Relaxed structures: AuSn2Sb

Biaxial strain was applied to AuSn2Sb in the (0001) plane. Positive strain is tensile. Indices refer to the conventional cell of the ordered crystal (R-3m). The atoms and the rest of the lattice relaxed, so that the only stress is the imposed one.

AuSn2Sb (R-3m), relaxed in r2SCAN (our DFT code):
{"group": "R-3m", "cell": {"a": 4.198, "c": 20.271}, "sites": [["Au", "3a", 0, 0, 0], ["Sb", "3b", 0, 0, 0.5], ["Sn", "6c", 0, 0, 0.2584]]}

AuSn2Sb (R-3m), relaxed in PBEsol (our DFT code):
{"group": "R-3m", "cell": {"a": 4.146, "c": 20.261}, "sites": [["Au", "3a", 0, 0, 0], ["Sb", "3b", 0, 0, 0.5], ["Sn", "6c", 0, 0, 0.2592]]}

AuSn2Sb (R-3m), relaxed in AM05 (VASP):
{"group": "R-3m", "cell": {"a": 4.16, "c": 20.081}, "sites": [["Au", "3a", 0, 0, 0], ["Sb", "3b", 0, 0, 0.5], ["Sn", "6c", 0, 0, 0.2596]]}

AuSn2Sb (R-3m), relaxed in LAK (VASP):
{"group": "R-3m", "cell": {"a": 4.304, "c": 21.134}, "sites": [["Au", "3a", 0, 0, 0], ["Sb", "3b", 0, 0, 0.5], ["Sn", "6c", 0, 0, 0.2553]]}

AuSn2Sb (R-3m), relaxed in SCAN+rVV10 (VASP):
{"group": "R-3m", "cell": {"a": 4.166, "c": 19.956}, "sites": [["Au", "3a", 0, 0, 0], ["Sb", "3b", 0, 0, 0.5], ["Sn", "6c", 0, 0, 0.2609]]}

AuSn2Sb (R-3m), relaxed in HSE06 (our DFT code):
{"group": "R-3m", "cell": {"a": 4.19, "c": 20.341}, "sites": [["Au", "3a", 0, 0, 0], ["Sb", "3b", 0, 0, 0.5], ["Sn", "6c", 0, 0, 0.2573]]}

AuSn2Sb (R-3m), +1% biaxial strain in the (0001) plane, relaxed in r2SCAN (our DFT code):
{"group": "R-3m", "cell": {"a": 4.239, "c": 19.97}, "sites": [["Au", "3a", 0, 0, 0], ["Sb", "3b", 0, 0, 0.5], ["Sn", "6c", 0, 0, 0.259]]}

AuSn2Sb (R-3m), +1% biaxial strain in the (0001) plane, relaxed in PBEsol (our DFT code):
{"group": "R-3m", "cell": {"a": 4.187, "c": 19.896}, "sites": [["Au", "3a", 0, 0, 0], ["Sb", "3b", 0, 0, 0.5], ["Sn", "6c", 0, 0, 0.2596]]}

AuSn2Sb (R-3m), +1% biaxial strain in the (0001) plane, relaxed in LAK (VASP):
{"group": "R-3m", "cell": {"a": 4.347, "c": 20.899}, "sites": [["Au", "3a", 0, 0, 0], ["Sb", "3b", 0, 0, 0.5], ["Sn", "6c", 0, 0, 0.2557]]}

AuSn2Sb (R-3m), +1% biaxial strain in the (0001) plane, relaxed in SCAN+rVV10 (VASP):
{"group": "R-3m", "cell": {"a": 4.207, "c": 19.666}, "sites": [["Au", "3a", 0, 0, 0], ["Sb", "3b", 0, 0, 0.5], ["Sn", "6c", 0, 0, 0.2615]]}

AuSn2Sb (R-3m), +1% biaxial strain in the (0001) plane, relaxed in HSE06 (our DFT code):
{"group": "R-3m", "cell": {"a": 4.231, "c": 20.06}, "sites": [["Au", "3a", 0, 0, 0], ["Sb", "3b", 0, 0, 0.5], ["Sn", "6c", 0, 0, 0.2578]]}

AuSn2Sb (R-3m), +2% biaxial strain in the (0001) plane, relaxed in r2SCAN (our DFT code):
{"group": "R-3m", "cell": {"a": 4.281, "c": 19.716}, "sites": [["Au", "3a", 0, 0, 0], ["Sb", "3b", 0, 0, 0.5], ["Sn", "6c", 0, 0, 0.2595]]}

AuSn2Sb (R-3m), +2% biaxial strain in the (0001) plane, relaxed in PBEsol (our DFT code):
{"group": "R-3m", "cell": {"a": 4.229, "c": 19.588}, "sites": [["Au", "3a", 0, 0, 0], ["Sb", "3b", 0, 0, 0.5], ["Sn", "6c", 0, 0, 0.2601]]}

AuSn2Sb (R-3m), +2% biaxial strain in the (0001) plane, relaxed in LAK (VASP):
{"group": "R-3m", "cell": {"a": 4.391, "c": 20.646}, "sites": [["Au", "3a", 0, 0, 0], ["Sb", "3b", 0, 0, 0.5], ["Sn", "6c", 0, 0, 0.256]]}

AuSn2Sb (R-3m), +2% biaxial strain in the (0001) plane, relaxed in SCAN+rVV10 (VASP):
{"group": "R-3m", "cell": {"a": 4.249, "c": 19.394}, "sites": [["Au", "3a", 0, 0, 0], ["Sb", "3b", 0, 0, 0.5], ["Sn", "6c", 0, 0, 0.2617]]}

AuSn2Sb (R-3m), +2% biaxial strain in the (0001) plane, relaxed in HSE06 (our DFT code):
{"group": "R-3m", "cell": {"a": 4.273, "c": 19.722}, "sites": [["Au", "3a", 0, 0, 0], ["Sb", "3b", 0, 0, 0.5], ["Sn", "6c", 0, 0, 0.2583]]}

AuSn2Sb (R-3m), +3% biaxial strain in the (0001) plane, relaxed in r2SCAN (our DFT code):
{"group": "R-3m", "cell": {"a": 4.323, "c": 19.457}, "sites": [["Au", "3a", 0, 0, 0], ["Sb", "3b", 0, 0, 0.5], ["Sn", "6c", 0, 0, 0.2601]]}

AuSn2Sb (R-3m), +3% biaxial strain in the (0001) plane, relaxed in PBEsol (our DFT code):
{"group": "R-3m", "cell": {"a": 4.27, "c": 19.31}, "sites": [["Au", "3a", 0, 0, 0], ["Sb", "3b", 0, 0, 0.5], ["Sn", "6c", 0, 0, 0.2606]]}

AuSn2Sb (R-3m), +3% biaxial strain in the (0001) plane, relaxed in AM05 (VASP):
{"group": "R-3m", "cell": {"a": 4.286, "c": 19.146}, "sites": [["Au", "3a", 0, 0, 0], ["Sb", "3b", 0, 0, 0.5], ["Sn", "6c", 0, 0, 0.2612]]}

AuSn2Sb (R-3m), +3% biaxial strain in the (0001) plane, relaxed in LAK (VASP):
{"group": "R-3m", "cell": {"a": 4.434, "c": 20.398}, "sites": [["Au", "3a", 0, 0, 0], ["Sb", "3b", 0, 0, 0.5], ["Sn", "6c", 0, 0, 0.2563]]}

AuSn2Sb (R-3m), +3% biaxial strain in the (0001) plane, relaxed in SCAN+rVV10 (VASP):
{"group": "R-3m", "cell": {"a": 4.291, "c": 19.155}, "sites": [["Au", "3a", 0, 0, 0], ["Sb", "3b", 0, 0, 0.5], ["Sn", "6c", 0, 0, 0.2618]]}

AuSn2Sb (R-3m), +3% biaxial strain in the (0001) plane, relaxed in HSE06 (our DFT code):
{"group": "R-3m", "cell": {"a": 4.315, "c": 19.303}, "sites": [["Au", "3a", 0, 0, 0], ["Sb", "3b", 0, 0, 0.5], ["Sn", "6c", 0, 0, 0.2591]]}

AuSn2Sb (R-3m), +3% biaxial strain in the (0001) plane, other dimensions held, relaxed in r2SCAN (our DFT code):
{"group": "R-3m", "cell": {"a": 4.323, "c": 20.282}, "sites": [["Au", "3a", 0, 0, 0], ["Sb", "3b", 0, 0, 0.5], ["Sn", "6c", 0, 0, 0.2589]]}

AuSn2Sb (R-3m), +3% biaxial strain in the (0001) plane, other dimensions held, relaxed in PBEsol (our DFT code):
{"group": "R-3m", "cell": {"a": 4.27, "c": 20.261}, "sites": [["Au", "3a", 0, 0, 0], ["Sb", "3b", 0, 0, 0.5], ["Sn", "6c", 0, 0, 0.2597]]}

AuSn2Sb (R-3m), +3% biaxial strain in the (0001) plane, other dimensions held, relaxed in LAK (VASP):
{"group": "R-3m", "cell": {"a": 4.434, "c": 21.136}, "sites": [["Au", "3a", 0, 0, 0], ["Sb", "3b", 0, 0, 0.5], ["Sn", "6c", 0, 0, 0.2545]]}

AuSn2Sb (R-3m), +3% biaxial strain in the (0001) plane, other dimensions held, relaxed in SCAN+rVV10 (VASP):
{"group": "R-3m", "cell": {"a": 4.291, "c": 19.966}, "sites": [["Au", "3a", 0, 0, 0], ["Sb", "3b", 0, 0, 0.5], ["Sn", "6c", 0, 0, 0.2617]]}

AuSn2Sb (R-3m), +3% biaxial strain in the (0001) plane, other dimensions held, relaxed in HSE06 (our DFT code):
{"group": "R-3m", "cell": {"a": 4.315, "c": 20.349}, "sites": [["Au", "3a", 0, 0, 0], ["Sb", "3b", 0, 0, 0.5], ["Sn", "6c", 0, 0, 0.2574]]}
